Relaxed structures from a DFT study of interstitial Ni in ZrO2 (Pca21)

They can include metastable forms and reference structures, such as a clean host or a free molecule. Learned potentials proposed many of the starting structures, and made any amorphous part.

A periodic cell (NiO64Zr32, charge +3, atomic moments summing to 1 μB), relaxed in r2SCAN:
97
Lattice="10.5722 0 0 5.2861 -10.1442 0 5.2861 0 -10.1948" pbc="T T T"
Zr 10.684 -8.957 -10.141
Ni 13.784 -8.74 -9.954
O 12.357 -10 -9.044
O 14.87 -9.865 -8.967
O 20.071 -10.044 -8.856
O 11.985 -5.226 -8.922
O 17.295 -5.207 -8.927
O 9.355 -4.86 -8.922
O 14.637 -4.921 -8.928
O 12.162 -0.139 -8.909
O 13.833 -7.388 -8.589
O 6.085 -2.75 -8.511
O 16.672 -7.896 -8.418
O 8.662 -7.287 -8.434
O 11.302 -2.842 -8.417
O 13.949 -2.259 -8.379
O 8.66 -2.167 -8.403
O 11.247 -7.937 -8.288
Zr 15.72 -6.272 -7.693
Zr 7.78 -3.881 -7.66
Zr 10.433 -1.192 -7.651
Zr 18.402 -8.936 -7.579
Zr 10.378 -6.257 -7.643
Zr 13.024 -3.889 -7.622
Zr 5.082 -1.288 -7.541
Zr 13.011 -8.848 -7.355
O 14.389 -10.038 -6.368
O 6.467 -5.296 -6.401
O 11.767 -5.282 -6.366
O 9.1 -4.907 -6.368
O 14.431 -4.923 -6.388
O 6.444 -0.158 -6.404
O 11.742 -0.188 -6.372
O 9.083 -10.014 -6.289
O 14.952 -7.413 -6.063
O 9.771 -7.319 -5.852
O 7.133 -2.878 -5.897
O 9.82 -2.246 -5.888
O 17.704 -7.95 -5.82
O 12.462 -2.909 -5.835
O 4.508 -2.25 -5.809
O 12.381 -7.934 -5.667
Zr 15.963 -8.981 -5.134
Zr 8.064 -6.273 -5.097
Zr 13.356 -6.221 -5.085
Zr 5.425 -3.946 -5.116
Zr 10.681 -3.911 -5.103
Zr 8.059 -1.244 -5.108
Zr 13.309 -1.243 -5.061
Zr 10.631 -8.987 -5.043
O 6.672 -0.226 -3.858
O 14.613 -9.981 -3.833
O 6.673 -5.263 -3.841
O 11.944 -5.309 -3.82
O 9.324 -4.926 -3.827
O 14.601 -4.903 -3.842
O 11.936 -0.21 -3.845
O 9.299 -9.995 -3.742
O 5.977 -7.951 -3.316
O 8.627 -7.296 -3.283
O 13.951 -7.289 -3.337
O 5.984 -2.888 -3.313
O 11.27 -2.89 -3.315
O 3.334 -2.215 -3.252
O 8.63 -2.217 -3.323
O 11.241 -8.022 -3.201
Zr 7.697 -8.993 -2.649
Zr 13.079 -9.002 -2.623
Zr 5.105 -6.263 -2.558
Zr 10.401 -6.298 -2.563
Zr 7.761 -3.889 -2.596
Zr 13.014 -3.927 -2.59
Zr 5.137 -1.243 -2.566
Zr 10.399 -1.192 -2.549
O 14.417 -9.955 -1.25
O 11.778 -5.307 -1.272
O 6.509 -5.246 -1.297
O 3.866 -4.868 -1.29
O 9.178 -4.865 -1.309
O 1.163 -0.157 -1.275
O 6.546 -0.235 -1.302
O 9.015 -9.869 -1.171
O 12.624 -7.915 -0.812
O 7.219 -2.901 -0.755
O 12.477 -2.929 -0.801
O 9.864 -2.22 -0.766
O 7.236 -7.874 -0.748
O 4.645 -7.236 -0.727
O 4.566 -2.153 -0.736
O 9.826 -7.334 -0.639
Zr 8.063 -6.041 -0.05
Zr 11.07 -8.944 -0.025
Zr 13.408 -6.208 -0.007
Zr 5.441 -3.865 -0.019
Zr 10.741 -3.905 -0.034
Zr 2.761 -1.338 0.001
Zr 8.144 -1.24 -0.005

A periodic cell (NiO64Zr32, charge +3, atomic moments summing to 2.8 μB), relaxed in r2SCAN:
97
Lattice="10.5722 0 0 5.2861 -10.1442 0 5.2861 0 -10.1948" pbc="T T T"
Zr 10.688 -8.955 -10.175
Ni 13.762 -8.687 -9.951
O 12.348 -9.994 -9.046
O 20.083 -10.031 -8.86
O 14.874 -9.928 -8.941
O 11.984 -5.234 -8.921
O 17.289 -5.222 -8.919
O 9.347 -4.867 -8.923
O 14.63 -4.91 -8.934
O 12.169 -0.145 -8.913
O 13.836 -7.37 -8.54
O 6.072 -2.769 -8.496
O 16.638 -7.909 -8.409
O 8.661 -7.301 -8.436
O 11.299 -2.858 -8.415
O 8.656 -2.182 -8.403
O 13.946 -2.247 -8.378
O 11.264 -7.904 -8.319
Zr 15.713 -6.247 -7.678
Zr 7.772 -3.879 -7.657
Zr 18.397 -8.952 -7.582
Zr 10.372 -6.228 -7.638
Zr 13.026 -3.886 -7.628
Zr 5.084 -1.283 -7.551
Zr 10.439 -1.209 -7.639
Zr 13.029 -8.893 -7.352
O 6.465 -5.289 -6.388
O 11.767 -5.28 -6.364
O 9.099 -4.904 -6.367
O 14.428 -4.921 -6.388
O 6.444 -0.161 -6.402
O 11.75 -0.187 -6.372
O 9.091 -10.011 -6.304
O 14.395 -10.044 -6.349
O 14.971 -7.402 -6.038
O 9.779 -7.314 -5.864
O 7.137 -2.874 -5.889
O 9.815 -2.25 -5.871
O 17.717 -7.951 -5.827
O 12.458 -2.904 -5.842
O 4.51 -2.248 -5.818
O 12.391 -7.938 -5.684
Zr 10.638 -8.979 -5.051
Zr 15.97 -8.976 -5.129
Zr 8.062 -6.273 -5.095
Zr 13.359 -6.227 -5.084
Zr 5.424 -3.935 -5.104
Zr 10.688 -3.911 -5.095
Zr 8.06 -1.246 -5.09
Zr 13.315 -1.239 -5.071
O 6.67 -0.217 -3.854
O 9.296 -9.991 -3.772
O 14.616 -9.979 -3.825
O 6.679 -5.261 -3.835
O 11.95 -5.306 -3.815
O 9.328 -4.925 -3.826
O 14.607 -4.908 -3.838
O 11.943 -0.211 -3.844
O 5.979 -7.951 -3.334
O 8.634 -7.297 -3.29
O 13.944 -7.289 -3.331
O 5.99 -2.879 -3.308
O 11.274 -2.89 -3.309
O 3.34 -2.217 -3.266
O 8.637 -2.212 -3.31
O 11.239 -8.017 -3.207
Zr 7.708 -8.996 -2.646
Zr 13.076 -8.999 -2.616
Zr 5.106 -6.273 -2.557
Zr 10.399 -6.295 -2.562
Zr 7.753 -3.88 -2.592
Zr 13.022 -3.92 -2.585
Zr 5.122 -1.216 -2.566
Zr 10.408 -1.188 -2.553
O 14.43 -9.949 -1.252
O 11.773 -5.304 -1.268
O 6.495 -5.231 -1.298
O 3.858 -4.872 -1.29
O 9.175 -4.868 -1.312
O 6.563 -0.252 -1.301
O 1.186 -0.163 -1.28
O 9.076 -9.904 -1.211
O 12.584 -7.921 -0.804
O 7.168 -7.849 -0.802
O 12.489 -2.921 -0.789
O 9.874 -2.214 -0.765
O 4.603 -7.239 -0.733
O 7.233 -2.911 -0.738
O 4.576 -2.168 -0.745
O 9.785 -7.349 -0.626
Zr 8.047 -6.034 -0.071
Zr 11.041 -8.989 -0.022
Zr 13.395 -6.216 -0.019
Zr 5.435 -3.866 -0.02
Zr 10.745 -3.898 -0.031
Zr 2.792 -1.315 -0.003
Zr 8.152 -1.24 -0.009

A periodic cell (NiO64Zr32, charge +3, atomic moments summing to 0.9 μB), relaxed in r2SCAN:
97
Lattice="10.5722 0 0 5.2861 -10.1442 0 5.2861 0 -10.1948" pbc="T T T"
O 17.281 -5.232 -8.952
O 14.594 -4.862 -8.963
O 19.921 -9.969 -8.91
O 11.991 -5.311 -8.925
O 9.337 -4.865 -8.943
O 6.653 -0.241 -8.945
O 12.013 -0.141 -8.919
O 14.751 -9.831 -8.804
O 11.175 -7.933 -8.435
O 16.542 -7.851 -8.42
O 8.577 -7.25 -8.394
O 5.985 -2.91 -8.402
O 11.286 -2.923 -8.432
O 13.893 -2.206 -8.385
O 8.641 -2.13 -8.383
O 13.939 -7.322 -8.267
Zr 12.699 -8.974 -7.653
Zr 10.361 -6.214 -7.657
Zr 15.74 -6.013 -7.704
Zr 7.778 -3.851 -7.667
Zr 13.029 -3.913 -7.673
Zr 5.07 -1.245 -7.66
Zr 18.4 -8.967 -7.617
Zr 10.466 -1.311 -7.632
Ni 15.213 -8.647 -7.461
O 14.345 -9.858 -6.389
O 6.509 -5.217 -6.377
O 11.767 -5.244 -6.388
O 9.134 -4.871 -6.383
O 14.432 -4.928 -6.388
O 6.402 -0.179 -6.363
O 11.687 -0.112 -6.373
O 9.09 -9.998 -6.338
O 15.257 -7.405 -6.053
O 9.843 -7.277 -5.865
O 7.197 -2.85 -5.857
O 12.443 -2.842 -5.903
O 9.837 -2.177 -5.852
O 7.245 -7.967 -5.791
O 12.421 -7.938 -5.848
O 4.538 -2.232 -5.84
Zr 8.1 -6.27 -5.104
Zr 13.337 -6.273 -5.138
Zr 5.449 -3.872 -5.078
Zr 10.713 -3.898 -5.111
Zr 8.064 -1.2 -5.094
Zr 13.366 -1.231 -5.081
Zr 10.668 -8.955 -5.045
Zr 16.098 -8.971 -4.9
O 12.008 -5.297 -3.862
O 14.63 -4.926 -3.859
O 9.371 -9.996 -3.765
O 14.668 -10.03 -3.814
O 6.711 -5.281 -3.83
O 9.367 -4.913 -3.831
O 6.728 -0.192 -3.83
O 12.039 -0.197 -3.794
O 14.028 -7.366 -3.461
O 11.312 -7.968 -3.261
O 8.678 -7.305 -3.298
O 6.006 -2.908 -3.284
O 11.303 -2.907 -3.316
O 3.372 -2.237 -3.304
O 8.644 -2.234 -3.324
O 6.065 -7.958 -3.204
Zr 13.085 -8.982 -2.588
Zr 10.413 -6.271 -2.558
Zr 5.123 -6.246 -2.566
Zr 7.786 -3.913 -2.565
Zr 13.064 -3.929 -2.593
Zr 7.824 -8.979 -2.495
Zr 5.136 -1.237 -2.54
Zr 10.42 -1.244 -2.543
O 14.427 -9.982 -1.28
O 6.53 -5.308 -1.285
O 11.806 -5.269 -1.3
O 3.88 -4.901 -1.309
O 9.153 -4.915 -1.291
O 1.221 -0.215 -1.284
O 6.529 -0.222 -1.302
O 9.169 -9.992 -1.197
O 12.505 -7.953 -0.77
O 4.541 -7.288 -0.794
O 1.918 -2.885 -0.776
O 7.212 -2.902 -0.752
O 7.22 -8 -0.674
O 9.84 -7.291 -0.741
O 4.563 -2.219 -0.725
O 9.845 -2.21 -0.748
Zr 5.395 -9 -0.068
Zr 10.789 -8.98 -0.123
Zr 5.462 -3.924 -0.053
Zr 10.725 -3.896 -0.061
Zr 8.078 -6.28 -0.036
Zr 13.385 -6.256 -0.031
Zr 2.769 -1.251 -0.025
Zr 8.072 -1.2 -0.005

A periodic cell (NiO64Zr32, charge +2, atomic moments summing to 1.9 μB), relaxed in r2SCAN:
97
Lattice="10.5722 0 0 5.2861 -10.1442 0 5.2861 0 -10.1948" pbc="T T T"
Zr 16.02 -8.839 -10.193
Zr 8.06 -1.208 -10.172
Ni 11.124 -1.444 -9.973
O 9.69 -0.132 -9.047
O 20.099 -9.996 -8.91
O 11.99 -5.254 -8.933
O 17.277 -5.277 -8.923
O 9.339 -4.916 -8.92
O 14.64 -4.924 -8.921
O 12.225 -0.181 -8.949
O 6.86 -0.118 -8.876
O 13.997 -7.373 -8.487
O 11.217 -2.831 -8.497
O 16.589 -7.951 -8.398
O 11.304 -7.907 -8.371
O 8.66 -7.29 -8.411
O 6.012 -2.869 -8.423
O 14.002 -2.227 -8.406
O 8.614 -2.224 -8.319
Zr 15.702 -6.257 -7.658
Zr 13.057 -3.875 -7.692
Zr 13.022 -8.879 -7.562
Zr 18.372 -8.944 -7.643
Zr 10.39 -6.257 -7.631
Zr 7.743 -3.895 -7.648
Zr 5.188 -1.21 -7.598
Zr 10.389 -1.282 -7.403
O 9.119 -9.96 -6.374
O 14.387 -9.984 -6.404
O 6.465 -5.248 -6.365
O 11.787 -5.236 -6.383
O 9.13 -4.87 -6.364
O 14.4 -4.858 -6.388
O 11.759 -0.128 -6.359
O 6.461 -0.147 -6.318
O 12.367 -2.776 -5.991
O 7.183 -7.912 -5.857
O 15.081 -7.271 -5.883
O 7.152 -2.845 -5.85
O 12.453 -7.91 -5.82
O 9.826 -7.248 -5.838
O 4.522 -2.193 -5.826
O 9.768 -2.212 -5.699
Zr 10.683 -8.923 -5.081
Zr 15.994 -8.917 -5.105
Zr 8.053 -6.237 -5.099
Zr 13.362 -6.215 -5.108
Zr 5.423 -3.879 -5.098
Zr 10.722 -3.923 -5.085
Zr 8.013 -1.17 -5.064
Zr 13.339 -1.173 -5.133
O 14.607 -9.935 -3.853
O 9.307 -9.938 -3.843
O 6.692 -5.229 -3.823
O 11.975 -5.241 -3.834
O 14.618 -4.889 -3.833
O 9.315 -4.848 -3.814
O 6.662 -0.164 -3.791
O 11.976 -0.174 -3.83
O 5.989 -7.944 -3.309
O 11.269 -7.932 -3.275
O 8.629 -7.256 -3.302
O 13.919 -7.271 -3.306
O 5.991 -2.856 -3.292
O 11.296 -2.867 -3.318
O 3.332 -2.197 -3.34
O 8.602 -2.137 -3.218
Zr 7.766 -8.961 -2.556
Zr 13.045 -8.941 -2.566
Zr 5.113 -6.27 -2.583
Zr 10.383 -6.23 -2.582
Zr 7.753 -3.849 -2.556
Zr 5.066 -1.161 -2.633
Zr 10.433 -1.156 -2.609
Zr 13.043 -3.872 -2.549
O 9.112 -9.986 -1.282
O 14.491 -9.897 -1.298
O 6.522 -5.267 -1.304
O 11.781 -5.272 -1.288
O 3.845 -4.928 -1.295
O 9.126 -4.846 -1.269
O 1.217 -0.197 -1.26
O 6.432 -0.21 -1.24
O 12.511 -7.964 -0.753
O 7.232 -7.933 -0.765
O 9.85 -7.227 -0.785
O 4.513 -2.322 -0.833
O 9.937 -2.218 -0.798
O 4.597 -7.243 -0.734
O 1.949 -2.911 -0.731
O 7.152 -2.787 -0.637
Zr 5.511 -8.917 -0.007
Zr 13.366 -6.277 -0.013
Zr 8.1 -6.246 -0.03
Zr 5.4 -4.076 -0.05
Zr 10.746 -3.922 -0.013
Zr 8.378 -1.155 -0.009

A periodic cell (NiO64Zr32, charge +2), relaxed in r2SCAN:
97
Lattice="10.5722 0 0 5.2861 -10.1442 0 5.2861 0 -10.1948" pbc="T T T"
Zr 15.962 -8.879 -10.167
Zr 8.032 -1.181 -10.169
Ni 11.157 -1.453 -9.967
O 19.978 -9.978 -8.916
O 14.618 -9.905 -8.867
O 17.292 -5.271 -8.929
O 11.989 -5.221 -8.932
O 9.353 -4.914 -8.938
O 14.652 -4.89 -8.939
O 6.715 -0.174 -8.896
O 12.041 -0.241 -8.922
O 11.177 -2.729 -8.591
O 16.57 -7.958 -8.385
O 11.288 -7.924 -8.388
O 8.645 -7.29 -8.4
O 13.932 -7.244 -8.386
O 5.998 -2.879 -8.402
O 13.977 -2.208 -8.39
O 8.596 -2.156 -8.347
Zr 15.704 -6.245 -7.654
Zr 7.756 -3.873 -7.655
Zr 13.073 -3.879 -7.677
Zr 18.347 -8.953 -7.645
Zr 13.036 -8.924 -7.643
Zr 10.394 -6.263 -7.635
Zr 5.165 -1.186 -7.608
Zr 10.307 -1.126 -7.506
O 9.119 -9.954 -6.379
O 6.489 -5.232 -6.382
O 11.786 -5.226 -6.402
O 9.136 -4.87 -6.383
O 14.414 -4.849 -6.408
O 11.754 -0.134 -6.357
O 14.38 -9.936 -6.323
O 6.479 -0.154 -6.325
O 12.432 -2.814 -5.962
O 7.211 -7.922 -5.858
O 12.479 -7.917 -5.833
O 9.849 -7.244 -5.833
O 15.137 -7.23 -5.835
O 7.186 -2.85 -5.845
O 4.55 -2.176 -5.806
O 9.807 -2.186 -5.792
Zr 10.716 -8.92 -5.087
Zr 16.008 -8.913 -5.088
Zr 8.069 -6.237 -5.112
Zr 13.361 -6.228 -5.139
Zr 5.444 -3.874 -5.106
Zr 10.723 -3.892 -5.116
Zr 8.043 -1.175 -5.053
Zr 13.344 -1.17 -5.131
O 11.98 -5.254 -3.85
O 9.33 -9.937 -3.84
O 14.638 -9.94 -3.82
O 6.693 -5.247 -3.837
O 9.341 -4.866 -3.84
O 14.618 -4.881 -3.849
O 6.695 -0.17 -3.751
O 12 -0.173 -3.821
O 6.005 -7.954 -3.28
O 11.284 -7.949 -3.265
O 8.638 -7.257 -3.296
O 13.922 -7.274 -3.317
O 6.008 -2.869 -3.287
O 11.311 -2.869 -3.332
O 3.347 -2.198 -3.312
O 8.647 -2.172 -3.253
Zr 5.074 -1.178 -2.653
Zr 13.072 -8.912 -2.552
Zr 5.12 -6.26 -2.61
Zr 10.395 -6.237 -2.591
Zr 7.783 -3.878 -2.564
Zr 13.049 -3.897 -2.576
Zr 10.447 -1.162 -2.606
Zr 7.78 -8.953 -2.543
O 9.121 -10.013 -1.264
O 14.452 -9.952 -1.289
O 6.54 -5.342 -1.312
O 11.815 -5.292 -1.294
O 3.874 -4.918 -1.307
O 9.176 -4.886 -1.29
O 1.207 -0.187 -1.266
O 6.383 -0.317 -1.157
O 4.563 -7.27 -0.766
O 9.847 -7.257 -0.767
O 4.589 -2.296 -0.775
O 9.957 -2.22 -0.779
O 7.242 -7.971 -0.708
O 12.493 -8.008 -0.726
O 1.98 -2.9 -0.742
O 7.286 -2.949 -0.711
Zr 5.442 -4.094 -0.072
Zr 5.464 -8.934 -0.01
Zr 8.108 -6.253 -0.02
Zr 13.37 -6.288 -0.019
Zr 10.773 -3.939 -0.015
Zr 8.345 -1.239 -0.021

A periodic cell (NiO64Zr32), relaxed in r2SCAN:
97
Lattice="10.5722 0 0 5.2861 -10.1442 0 5.2861 0 -10.1948" pbc="T T T"
Zr 13.382 -6.284 -10.182
Zr 18.682 -6.28 -10.19
O 19.879 -9.997 -8.993
O 14.622 -9.96 -8.93
O 17.294 -5.283 -8.915
O 12.028 -5.223 -8.911
O 9.355 -4.875 -8.923
O 14.659 -4.889 -8.913
O 6.705 -0.18 -8.938
O 11.944 -0.237 -8.941
O 11.405 -7.813 -8.526
O 16.55 -7.96 -8.395
O 13.952 -7.27 -8.354
O 6.019 -2.896 -8.379
O 8.638 -2.188 -8.364
O 13.94 -2.19 -8.375
O 8.667 -7.269 -8.329
O 11.282 -2.903 -8.346
Zr 18.211 -8.987 -7.676
Zr 7.768 -3.896 -7.652
Zr 5.156 -1.193 -7.653
Zr 10.401 -1.196 -7.664
Zr 13.045 -8.979 -7.628
Zr 15.702 -6.253 -7.646
Zr 10.443 -6.132 -7.618
Zr 13.087 -3.87 -7.644
Ni 10.142 -8.653 -7.488
O 14.478 -9.95 -6.377
O 9.192 -9.926 -6.41
O 6.53 -5.274 -6.371
O 11.836 -5.246 -6.35
O 14.464 -4.881 -6.366
O 9.183 -4.847 -6.37
O 11.809 -0.21 -6.378
O 6.616 -0.325 -6.321
O 7.231 -7.976 -5.83
O 12.573 -7.977 -5.796
O 15.187 -7.25 -5.804
O 7.255 -2.935 -5.796
O 12.533 -2.882 -5.8
O 4.596 -2.196 -5.828
O 9.893 -2.186 -5.808
O 9.91 -7.167 -5.7
Zr 10.816 -8.974 -5.077
Zr 16.027 -8.971 -5.1
Zr 8.118 -6.268 -5.104
Zr 13.414 -6.253 -5.092
Zr 5.477 -3.9 -5.099
Zr 10.758 -3.884 -5.078
Zr 8.127 -1.206 -5.098
Zr 13.41 -1.191 -5.103
O 9.379 -9.974 -3.838
O 14.66 -9.973 -3.829
O 6.723 -5.278 -3.811
O 12.018 -5.269 -3.812
O 9.36 -4.875 -3.808
O 14.66 -4.893 -3.814
O 6.743 -0.188 -3.802
O 12.015 -0.205 -3.84
O 6.003 -7.98 -3.268
O 8.644 -7.264 -3.263
O 13.947 -7.267 -3.272
O 6.009 -2.896 -3.268
O 11.299 -2.905 -3.258
O 3.363 -2.199 -3.277
O 8.651 -2.207 -3.251
O 11.315 -7.956 -3.24
Zr 7.79 -8.972 -2.581
Zr 5.147 -6.268 -2.552
Zr 10.416 -6.259 -2.558
Zr 5.142 -1.197 -2.561
Zr 10.421 -1.207 -2.567
Zr 13.079 -8.96 -2.542
Zr 7.781 -3.91 -2.546
Zr 13.076 -3.904 -2.544
O 9.162 -9.97 -1.287
O 14.46 -9.979 -1.304
O 6.513 -5.283 -1.258
O 11.805 -5.282 -1.268
O 3.878 -4.904 -1.266
O 9.153 -4.907 -1.258
O 1.245 -0.217 -1.299
O 6.519 -0.202 -1.28
O 7.241 -7.973 -0.768
O 12.526 -7.988 -0.692
O 4.577 -7.293 -0.741
O 9.87 -7.272 -0.727
O 1.956 -2.903 -0.717
O 7.228 -2.906 -0.718
O 4.591 -2.193 -0.724
O 9.878 -2.206 -0.729
Zr 5.477 -8.992 -0.078
Zr 10.718 -8.983 -0.029
Zr 5.467 -3.891 -0.007
Zr 10.75 -3.905 -0.011
Zr 2.815 -1.192 -0.011
Zr 8.098 -1.195 -0.028

A periodic cell (NiO64Zr32, charge -1, atomic moments summing to 0.8 μB), relaxed in r2SCAN:
97
Lattice="10.5722 0 0 5.2861 -10.1442 0 5.2861 0 -10.1948" pbc="T T T"
Zr 13.451 -1.167 -10.19
O 14.642 -9.922 -8.952
O 19.945 -9.941 -8.896
O 11.983 -5.264 -8.902
O 17.288 -5.236 -8.92
O 9.352 -4.852 -8.91
O 14.644 -4.861 -8.917
O 6.717 -0.156 -8.932
O 12.005 -0.155 -8.946
O 11.274 -7.921 -8.351
O 16.557 -7.934 -8.379
O 8.632 -7.231 -8.363
O 13.922 -7.221 -8.366
O 5.995 -2.864 -8.379
O 11.262 -2.87 -8.36
O 8.628 -2.149 -8.383
O 13.934 -2.171 -8.325
Zr 13.043 -8.914 -7.675
Zr 18.345 -8.937 -7.668
Zr 7.766 -3.856 -7.656
Zr 13.035 -3.868 -7.658
Zr 10.418 -1.152 -7.696
Zr 10.405 -6.218 -7.639
Zr 15.703 -6.225 -7.649
Zr 5.128 -1.172 -7.643
O 9.144 -9.924 -6.376
O 14.446 -9.909 -6.42
O 6.508 -5.232 -6.372
O 11.769 -5.219 -6.354
O 14.421 -4.857 -6.38
O 9.131 -4.848 -6.359
O 11.787 -0.162 -6.397
O 6.508 -0.139 -6.409
O 7.19 -2.818 -5.876
O 9.862 -2.159 -5.898
O 7.225 -7.934 -5.834
O 12.503 -7.922 -5.838
O 9.861 -7.23 -5.817
O 15.156 -7.229 -5.831
O 12.49 -2.858 -5.826
O 4.573 -2.141 -5.797
Zr 8.107 -1.128 -5.199
Zr 10.726 -8.938 -5.111
Zr 16.021 -8.936 -5.115
Zr 8.089 -6.236 -5.102
Zr 13.375 -6.222 -5.113
Zr 5.444 -3.856 -5.096
Zr 10.709 -3.833 -5.073
Zr 13.344 -1.147 -5.128
O 14.626 -9.925 -3.881
O 6.648 -0.173 -3.893
O 9.294 -9.91 -3.846
O 6.684 -5.277 -3.829
O 11.989 -5.251 -3.819
O 9.365 -4.922 -3.824
O 14.608 -4.857 -3.838
O 11.969 -0.159 -3.847
O 8.725 -2.342 -3.487
O 11.283 -7.95 -3.272
O 5.986 -7.944 -3.271
O 8.633 -7.246 -3.263
O 13.949 -7.234 -3.301
O 5.94 -2.938 -3.267
O 11.277 -2.868 -3.257
O 3.311 -2.173 -3.305
Zr 7.748 -8.945 -2.571
Zr 10.42 -6.254 -2.556
Zr 5.109 -6.228 -2.566
Zr 13.038 -3.877 -2.562
Zr 5.011 -1.172 -2.58
Zr 13.081 -8.928 -2.548
Zr 7.757 -3.95 -2.518
Zr 10.345 -1.135 -2.519
Ni 7.576 -1.364 -2.442
O 9.172 -9.915 -1.288
O 6.522 -5.285 -1.271
O 11.81 -5.257 -1.275
O 9.186 -4.869 -1.263
O 3.873 -4.847 -1.283
O 1.266 -0.184 -1.287
O 6.549 -0.227 -1.312
O 14.554 -9.76 -1.201
O 7.244 -7.939 -0.716
O 12.507 -7.928 -0.717
O 4.605 -7.179 -0.695
O 9.875 -7.241 -0.705
O 1.957 -2.884 -0.714
O 4.577 -2.16 -0.734
O 9.923 -2.149 -0.684
O 7.255 -2.982 -0.56
Zr 5.481 -8.921 -0.007
Zr 10.753 -8.942 -0.021
Zr 8.103 -6.231 0
Zr 13.4 -6.228 -0.009
Zr 5.461 -3.87 -0.01
Zr 10.755 -3.882 -0.003
Zr 2.801 -1.155 -0.022

A periodic cell (NiO64Zr32, charge -1, atomic moments summing to 0.8 μB), relaxed in r2SCAN:
97
Lattice="10.5722 0 0 5.2861 -10.1442 0 5.2861 0 -10.1948" pbc="T T T"
Zr 10.742 -9.007 -10.175
Zr 16.025 -8.988 -10.173
Zr 13.38 -6.285 -10.185
Zr 10.732 -3.892 -10.165
Zr 8.091 -1.213 -10.191
Zr 13.402 -1.205 -10.174
O 14.649 -9.982 -8.906
O 19.961 -10.002 -8.887
O 12.012 -5.283 -8.894
O 17.282 -5.299 -8.93
O 9.36 -4.926 -8.934
O 14.654 -4.908 -8.925
O 6.739 -0.221 -8.887
O 12.018 -0.208 -8.897
O 5.999 -2.904 -8.456
O 11.297 -7.979 -8.364
O 16.572 -7.98 -8.353
O 8.651 -7.291 -8.366
O 13.938 -7.269 -8.355
O 8.684 -2.238 -8.405
O 11.296 -2.919 -8.326
O 13.951 -2.21 -8.348
Zr 7.76 -3.913 -7.707
Zr 13.056 -8.959 -7.645
Zr 18.353 -8.978 -7.625
Zr 10.427 -6.271 -7.649
Zr 15.718 -6.262 -7.637
Zr 13.102 -3.924 -7.649
Zr 5.166 -1.247 -7.592
Zr 10.428 -1.207 -7.633
O 14.466 -9.927 -6.377
O 6.542 -5.271 -6.385
O 11.859 -5.31 -6.372
O 9.233 -4.895 -6.427
O 14.474 -4.908 -6.376
O 11.816 -0.21 -6.355
O 6.494 -0.118 -6.355
O 9.156 -9.969 -6.349
O 7.131 -2.684 -6.08
O 7.219 -7.964 -5.815
O 12.521 -7.963 -5.793
O 9.865 -7.26 -5.818
O 15.174 -7.267 -5.797
O 12.547 -2.902 -5.83
O 4.594 -2.205 -5.773
O 9.896 -2.159 -5.802
Zr 16.055 -8.964 -5.088
Zr 10.714 -8.94 -5.085
Zr 13.414 -6.262 -5.103
Zr 8.08 -6.222 -5.079
Zr 10.85 -3.92 -5.117
Zr 13.402 -1.201 -5.089
Zr 8.088 -1.051 -5.093
Zr 5.558 -3.918 -5.012
Ni 8.302 -3.521 -4.84
O 9.342 -9.963 -3.807
O 14.624 -9.938 -3.815
O 11.998 -5.297 -3.816
O 9.364 -4.903 -3.842
O 14.609 -4.89 -3.813
O 6.685 -0.201 -3.794
O 11.991 -0.227 -3.811
O 6.599 -5.485 -3.704
O 8.644 -7.295 -3.259
O 13.906 -7.284 -3.25
O 11.294 -2.916 -3.273
O 5.964 -8.05 -3.212
O 11.276 -7.981 -3.241
O 5.928 -2.927 -3.176
O 3.332 -2.187 -3.243
O 8.637 -2.169 -3.229
Zr 13.072 -3.916 -2.553
Zr 10.404 -1.211 -2.558
Zr 7.756 -8.981 -2.54
Zr 13.049 -8.981 -2.523
Zr 5.089 -6.299 -2.529
Zr 10.407 -6.285 -2.543
Zr 7.682 -3.943 -2.493
Zr 5.107 -1.189 -2.529
O 9.148 -9.979 -1.256
O 14.44 -9.976 -1.253
O 11.798 -5.297 -1.279
O 3.86 -4.916 -1.261
O 9.145 -4.934 -1.274
O 6.48 -5.29 -1.206
O 1.22 -0.229 -1.25
O 6.506 -0.215 -1.245
O 7.233 -7.992 -0.694
O 12.511 -7.989 -0.704
O 4.576 -7.308 -0.686
O 9.873 -7.294 -0.712
O 1.947 -2.92 -0.726
O 7.213 -2.897 -0.655
O 4.577 -2.205 -0.709
O 9.864 -2.224 -0.738
Zr 13.387 -6.292 0.001
Zr 10.734 -3.918 -0.035
